Relaxed structures: MoN

One point defect at a time was put into MoN: N vacancy (site 2 of 2); Mo vacancy (site 1 of 2); Mo vacancy (site 2 of 2). The perfect cell has 32 atoms. Its lattice was held, and the atoms relaxed.

A neutral Mo vacancy (site 1 of 2) in MoN (P63mc), 32-atom cell, relaxed in r2SCAN:
31
Lattice="5.7349 0 0 -2.8675 4.9666 0 0 0 11.2836" pbc="T T T"
Mo 1.283 2.57 0.074
N 2.888 1.644 1.283
N -0.004 1.635 1.375
N 1.45 4.153 1.375
N -1.429 4.136 1.5
Mo 2.955 0.125 2.765
Mo 5.589 0.084 2.764
Mo 4.236 2.345 2.765
N -0.036 3.332 4.052
N 1.441 0.797 4.161
N 2.898 3.32 4.161
N 4.305 0.826 4.295
Mo 1.306 2.557 5.468
Mo -1.371 2.619 5.563
Mo -0.086 4.844 5.563
Mo -2.74 4.893 5.567
N 2.874 1.652 6.876
N 0.013 1.658 6.991
N 1.439 4.126 6.991
N -1.433 4.138 7.117
Mo 2.946 0.115 8.401
Mo 5.611 0.072 8.399
Mo 1.569 2.405 8.413
Mo 4.241 2.357 8.401
N 0.007 3.307 9.734
N 1.438 0.838 9.835
N 2.861 3.302 9.835
N 4.298 0.83 9.937
Mo -1.381 2.586 11.244
Mo -2.747 4.897 11.247
Mo -0.063 4.869 11.244

A neutral Mo vacancy (site 2 of 2) in MoN (P63mc), 32-atom cell, relaxed in r2SCAN:
{"group": "P3m1", "cell": {"a": 5.735, "c": 11.284}, "sites": [["Mo", "1a", 0, 0, 0.0042], ["Mo", "1a", 0, 0, 0.4824], ["Mo", "1a", 0, 0, 0.7427], ["Mo", "3d", 0.0245, 0.5123, 0.4952], ["Mo", "3d", 0.0316, 0.5158, 0.9983], ["Mo", "3d", 0.5146, 0.0291, 0.7473], ["Mo", "3d", 0.5152, 0.0305, 0.2466], ["N", "1b", "1/3", "2/3", 0.3586], ["N", "1b", "1/3", "2/3", 0.859], ["N", "1c", "2/3", "1/3", 0.1099], ["N", "1c", "2/3", "1/3", 0.61], ["N", "3d", 0.1661, 0.3322, 0.6229], ["N", "3d", 0.1708, 0.3415, 0.125], ["N", "3d", 0.3321, 0.166, 0.8747], ["N", "3d", 0.3353, 0.1676, 0.3714]]}
